Relaxed structures: Ta2Ru3IrAl2

Films of Ta2Ru3IrAl2 with (110) faces were cut to different thicknesses. Each has the bulk's composition, and bare surfaces. The in-plane lattice was held at the bulk's, and all atoms relaxed.

The (110) surface of Ta2Ru3IrAl2 (P4mm), 4.3 Å film, relaxed in r2SCAN:
16
Lattice="12.3564 0 0 0 4.3429 0 0 0 15.1638" pbc="T T F"
Al 6.179 2.171 6.44
Al -0.001 2.171 6.504
Ta 3.076 2.171 6.478
Ta 9.249 2.171 6.501
Ru 1.595 0 6.61
Ir 4.654 0 6.61
Ru 7.709 0 6.611
Ru 10.786 0 6.608
Ru 1.595 2.171 8.554
Ir 4.654 2.171 8.553
Ru 7.709 2.171 8.553
Ru 10.786 2.171 8.556
Al -0.001 0 8.66
Ta 3.076 0 8.686
Al 6.179 0 8.723
Ta 9.249 0 8.662

The (110) surface of Ta2Ru3IrAl2 (P4mm), 4.3 Å film, relaxed in PBEsol:
16
Lattice="12.3074 0 0 0 4.3277 0 0 0 15.1638" pbc="T T F"
Al 6.155 2.164 6.415
Al -0.001 2.164 6.479
Ta 3.062 2.164 6.48
Ta 9.212 2.164 6.499
Ru 1.584 0 6.621
Ir 4.643 0 6.619
Ru 7.678 0 6.625
Ru 10.744 0 6.624
Ru 1.584 2.164 8.543
Ir 4.643 2.164 8.544
Ru 7.678 2.164 8.539
Ru 10.744 2.164 8.54
Al -0.001 0 8.685
Ta 3.062 0 8.683
Al 6.155 0 8.749
Ta 9.212 0 8.665

The (110) surface of Ta2Ru3IrAl2 (P4mm), 6.5 Å film, relaxed in r2SCAN:
24
Lattice="12.3564 0 0 0 4.3429 0 0 0 17.3275" pbc="T T F"
Al 6.148 2.171 6.341
Al 0.013 2.171 6.424
Ta 3.099 2.171 6.401
Ta 9.243 2.171 6.47
Ru 1.52 0 6.6
Ir 4.683 0 6.619
Ru 7.671 0 6.606
Ru 10.86 0 6.605
Al 0.001 0 8.664
Ta 3.053 0 8.664
Al 6.199 0 8.664
Ta 9.26 0 8.664
Ru 1.591 2.171 8.664
Ir 4.651 2.171 8.664
Ru 7.718 2.171 8.664
Ru 10.795 2.171 8.664
Ru 1.52 0 10.728
Ir 4.683 0 10.709
Ru 7.671 0 10.721
Ru 10.86 0 10.723
Al 0.013 2.171 10.904
Ta 3.099 2.171 10.927
Ta 9.243 2.171 10.858
Al 6.148 2.171 10.987

The (110) surface of Ta2Ru3IrAl2 (P4mm), 6.5 Å film, relaxed in PBEsol:
24
Lattice="12.3074 0 0 0 4.3277 0 0 0 17.3275" pbc="T T F"
Al 6.128 2.164 6.333
Al 0.01 2.164 6.401
Ta 3.07 2.164 6.416
Ta 9.217 2.164 6.483
Ru 1.513 0 6.608
Ir 4.67 0 6.627
Ru 7.643 0 6.616
Ru 10.817 0 6.617
Al 0.001 0 8.664
Ta 3.039 0 8.664
Al 6.176 0 8.664
Ta 9.223 0 8.664
Ru 1.576 2.164 8.664
Ir 4.636 2.164 8.664
Ru 7.682 2.164 8.664
Ru 10.761 2.164 8.664
Ru 1.513 0 10.719
Ir 4.67 0 10.701
Ru 7.643 0 10.712
Ru 10.817 0 10.711
Ta 9.217 2.164 10.844
Al 0.01 2.164 10.927
Ta 3.07 2.164 10.912
Al 6.128 2.164 10.995

The (110) surface of Ta2Ru3IrAl2 (P4mm), 8.7 Å film, relaxed in r2SCAN:
32
Lattice="12.3564 0 0 0 4.3429 0 0 0 19.4913" pbc="T T F"
Al 6.162 2.171 6.343
Al 0.01 2.171 6.384
Ta 3.089 2.171 6.375
Ta 9.266 2.171 6.42
Ru 1.524 0 6.597
Ir 4.689 0 6.625
Ru 7.681 0 6.601
Ru 10.854 0 6.604
Ta 3.029 0 8.6
Ta 9.267 0 8.607
Ru 1.548 2.171 8.644
Ru 7.701 2.171 8.648
Al 6.212 0 8.671
Al 12.343 0 8.671
Ir 4.656 2.171 8.656
Ru 10.82 2.171 8.651
Ru 1.548 0 10.848
Ir 4.656 0 10.836
Ru 7.701 0 10.844
Ru 10.82 0 10.841
Al 6.212 2.171 10.821
Al 12.343 2.171 10.82
Ta 3.029 2.171 10.891
Ta 9.267 2.171 10.884
Ru 1.524 2.171 12.895
Ir 4.689 2.171 12.866
Ru 7.681 2.171 12.89
Ru 10.854 2.171 12.887
Al 0.01 0 13.107
Ta 3.089 0 13.116
Al 6.162 0 13.148
Ta 9.266 0 13.072

The (110) surface of Ta2Ru3IrAl2 (P4mm), 8.7 Å film, relaxed in PBEsol:
32
Lattice="12.3074 0 0 0 4.3277 0 0 0 19.4913" pbc="T T F"
Al 6.143 2.164 6.333
Al 0.007 2.164 6.373
Ta 3.066 2.164 6.395
Ta 9.231 2.164 6.438
Ru 1.515 0 6.61
Ir 4.679 0 6.636
Ru 7.651 0 6.615
Ru 10.814 0 6.619
Ta 3.017 0 8.608
Ta 9.23 0 8.615
Ru 1.537 2.164 8.644
Ru 7.668 2.164 8.649
Al 6.188 0 8.678
Al 12.294 0 8.679
Ir 4.639 2.164 8.654
Ru 10.782 2.164 8.653
Ru 1.537 0 10.847
Ir 4.639 0 10.837
Ru 7.668 0 10.842
Ru 10.782 0 10.838
Al 6.188 2.164 10.813
Al 12.294 2.164 10.812
Ta 3.017 2.164 10.884
Ta 9.23 2.164 10.877
Ru 1.515 2.164 12.881
Ir 4.679 2.164 12.855
Ru 7.651 2.164 12.876
Ru 10.814 2.164 12.872
Al 0.007 0 13.119
Ta 3.066 0 13.097
Ta 9.231 0 13.053
Al 6.143 0 13.158

The (110) surface of Ta2Ru3IrAl2 (P4mm), 10.8 Å film, relaxed in r2SCAN:
40
Lattice="12.3564 0 0 0 4.3429 0 0 0 21.6551" pbc="T T F"
Al 0.009 2.171 6.331
Ta 3.074 2.171 6.339
Al 6.161 2.171 6.326
Ta 9.292 2.171 6.384
Ru 1.522 0 6.595
Ir 4.694 0 6.619
Ru 7.683 0 6.596
Ru 10.859 0 6.601
Ta 3.03 0 8.557
Ta 9.268 0 8.566
Ru 1.549 2.171 8.649
Ru 7.706 2.171 8.648
Al 6.215 0 8.665
Al 12.338 0 8.668
Ir 4.658 2.171 8.665
Ru 10.816 2.171 8.651
Ru 1.533 0 10.828
Ir 4.659 0 10.828
Ru 7.686 0 10.828
Ru 10.833 0 10.828
Ta 3.028 2.171 10.828
Al 6.215 2.171 10.828
Ta 9.27 2.171 10.828
Al 12.333 2.171 10.828
Al 6.215 0 12.99
Al 12.338 0 12.987
Ru 1.549 2.171 13.006
Ir 4.658 2.171 12.99
Ru 7.706 2.171 13.007
Ru 10.816 2.171 13.004
Ta 3.03 0 13.098
Ta 9.268 0 13.089
Ir 4.694 0 15.036
Ru 1.522 0 15.06
Ru 7.683 0 15.059
Ru 10.859 0 15.054
Al 0.009 2.171 15.324
Ta 3.074 2.171 15.316
Al 6.161 2.171 15.329
Ta 9.292 2.171 15.271

The (110) surface of Ta2Ru3IrAl2 (P4mm), 10.8 Å film, relaxed in PBEsol:
40
Lattice="12.3074 0 0 0 4.3277 0 0 0 21.6551" pbc="T T F"
Al 0.006 2.164 6.327
Al 6.145 2.164 6.319
Ta 3.058 2.164 6.364
Ta 9.254 2.164 6.405
Ru 1.512 0 6.612
Ir 4.685 0 6.636
Ru 7.652 0 6.615
Ru 10.819 0 6.62
Ta 3.016 0 8.568
Ta 9.231 0 8.578
Al 6.191 0 8.678
Al 12.288 0 8.679
Ru 1.536 2.164 8.654
Ir 4.641 2.164 8.667
Ru 7.673 2.164 8.654
Ru 10.777 2.164 8.657
Ru 1.524 0 10.828
Ir 4.641 0 10.828
Ru 7.654 0 10.828
Ru 10.794 0 10.828
Ta 3.014 2.164 10.828
Al 6.19 2.164 10.828
Ta 9.233 2.164 10.828
Al 12.283 2.164 10.828
Al 6.191 0 12.977
Al 12.288 0 12.976
Ru 1.536 2.164 13.001
Ir 4.641 2.164 12.989
Ru 7.673 2.164 13.001
Ru 10.777 2.164 12.998
Ta 3.016 0 13.087
Ta 9.231 0 13.077
Ru 1.512 0 15.043
Ir 4.685 0 15.02
Ru 7.652 0 15.04
Ru 10.819 0 15.035
Ta 9.254 2.164 15.25
Al 0.006 2.164 15.328
Ta 3.058 2.164 15.291
Al 6.145 2.164 15.336
